Relaxed structures: CdS

One point defect at a time was put into strained CdS: Cd vacancy; S interstitial. The perfect cell has 32 atoms. Its lattice was held, and the atoms relaxed.

A neutral Cd vacancy in CdS (I4/mmm), under +3% of biaxial strain in the (001) plane, 32-atom cell, relaxed in PBEsol (VASP):
{"group": "I4/mmm", "cell": {"a": 11.135, "c": 10.587}, "sites": [["Cd", "2b", 0, 0, 0.5], ["Cd", "4c", 0, 0.5, 0], ["Cd", "8h", 0.2487, 0.2487, 0], ["Cd", "16n", 0, 0.2461, 0.2483], ["S", "4d", 0, 0.5, 0.25], ["S", "4e", 0, 0, 0.2593], ["S", "8f", 0.25, 0.25, 0.25], ["S", "8i", 0, 0.267, 0], ["S", "8j", 0, 0.2495, 0.5]]}

A neutral S interstitial in CdS (I4/mmm), under +3% of biaxial strain in the (001) plane, 32-atom cell, relaxed in PBEsol (VASP):
33
Lattice="0 7.8739 -5.2934 -7.8739 0 -5.2934 0 7.8739 5.2934" pbc="T T T"
S -4.116 7.854 -8.039
S -1.966 8.955 -5.848
Cd -7.622 3.993 -5.344
S -5.902 5.89 -5.333
Cd -4.186 7.789 -5.323
S -5.911 9.828 -5.334
Cd -4.184 11.867 -5.344
Cd -5.902 1.955 -2.687
S -3.864 3.966 -2.678
S -0.068 3.966 -2.678
Cd -5.935 5.89 -2.687
Cd -1.966 5.891 -2.688
S -3.865 7.815 -2.695
S -0.067 7.815 -2.695
S -7.69 7.854 -2.746
Cd -5.903 9.829 -2.687
Cd -5.871 13.764 -2.687
S -7.69 3.927 -2.628
S -4.116 11.801 -2.628
Cd -1.966 9.667 -2.538
S -1.966 13.628 -0.146
S -5.903 5.89 -0.04
Cd -7.62 7.789 -0.03
Cd -3.898 7.835 -0.034
Cd -0.033 7.835 -0.034
S -5.895 9.828 -0.04
S -1.966 9.827 -0.04
Cd -3.898 11.82 -0.047
Cd -0.033 11.82 -0.047
S -1.966 6.026 0.065
S -1.966 2.823 0.476
Cd -1.966 9.986 2.46
Cd -1.966 5.891 2.606
